Relaxed structures: MoPd4

In MoPd4, every Pd atom was replaced by Ni or Pt. Each began in the structure of MoPd4, and the atoms and the lattice relaxed within its symmetry.

MoPd4 (R-3m), relaxed in r2SCAN (our DFT code):
{"group": "R-3m", "cell": {"a": 2.764, "c": 33.941}, "sites": [["Mo", "3a", 0, 0, 0], ["Pd", "6c", 0, 0, 0.2004], ["Pd", "6c", 0, 0, 0.3984]]}

MoPd4 (R-3m), relaxed in PBEsol (our DFT code):
{"group": "R-3m", "cell": {"a": 2.745, "c": 33.641}, "sites": [["Mo", "3a", 0, 0, 0], ["Pd", "6c", 0, 0, 0.2003], ["Pd", "6c", 0, 0, 0.3986]]}

MoPd4 (R-3m), relaxed in HSE06 (our DFT code):
{"group": "R-3m", "cell": {"a": 2.755, "c": 33.944}, "sites": [["Mo", "3a", 0, 0, 0], ["Pd", "6c", 0, 0, 0.2008], ["Pd", "6c", 0, 0, 0.398]]}

MoPd4 (R-3m), relaxed in WC (SIESTA):
{"group": "R-3m", "cell": {"a": 2.749, "c": 33.681}, "sites": [["Mo", "3a", 0, 0, 0], ["Pd", "6c", 0, 0, 0.2003], ["Pd", "6c", 0, 0, 0.3987]]}

MoNi4 (R-3m), spin-polarized, relaxed in PBEsol (our DFT code):
{"group": "R-3m", "cell": {"a": 2.556, "c": 30.626}, "sites": [["Mo", "3a", 0, 0, 0], ["Ni", "6c", 0, 0, 0.1984], ["Ni", "6c", 0, 0, 0.4037]]}

MoPt4 (R-3m), relaxed in PBEsol (our DFT code):
{"group": "R-3m", "cell": {"a": 2.76, "c": 34.157}, "sites": [["Mo", "3a", 0, 0, 0], ["Pt", "6c", 0, 0, 0.2005], ["Pt", "6c", 0, 0, 0.3976]]}

MoPt4 (R-3m), relaxed in HSE06 (our DFT code):
{"group": "R-3m", "cell": {"a": 2.756, "c": 34.461}, "sites": [["Mo", "3a", 0, 0, 0], ["Pt", "6c", 0, 0, 0.201], ["Pt", "6c", 0, 0, 0.3972]]}

MoPt4 (R-3m), relaxed in WC (SIESTA):
{"group": "R-3m", "cell": {"a": 2.767, "c": 34.221}, "sites": [["Mo", "3a", 0, 0, 0], ["Pt", "6c", 0, 0, 0.2005], ["Pt", "6c", 0, 0, 0.3977]]}

MoNi4 (R-3m), held on the lattice of MoPd4, spin-polarized, relaxed in r2SCAN (our DFT code):
{"group": "R-3m", "cell": {"a": 2.764, "c": 33.94}, "sites": [["Mo", "3a", 0, 0, 0], ["Ni", "6c", 0, 0, 0.1976], ["Ni", "6c", 0, 0, 0.401]]}

MoNi4 (R-3m), held on the lattice of MoPd4, spin-polarized, relaxed in PBEsol (our DFT code):
{"group": "R-3m", "cell": {"a": 2.745, "c": 33.641}, "sites": [["Mo", "3a", 0, 0, 0], ["Ni", "6c", 0, 0, 0.1979], ["Ni", "6c", 0, 0, 0.3999]]}
